Relaxed structures: Sc6In2CN

In Sc6In2CN, every In atom was replaced by Al, Cr, Y or Lu. Each began in the structure of Sc6In2CN, and the atoms and the lattice relaxed within its symmetry.

Sc6Y2CN (Fm-3m), held on the lattice of Sc6In2CN, relaxed in PBE:
{"group": "Fm-3m", "cell": {"a": 9.021}, "sites": [["C", "4b", 0, 0, 0.5], ["N", "4a", 0, 0, 0], ["Sc", "24e", 0, 0, 0.2471], ["Y", "8c", 0.25, 0.25, 0.25]]}
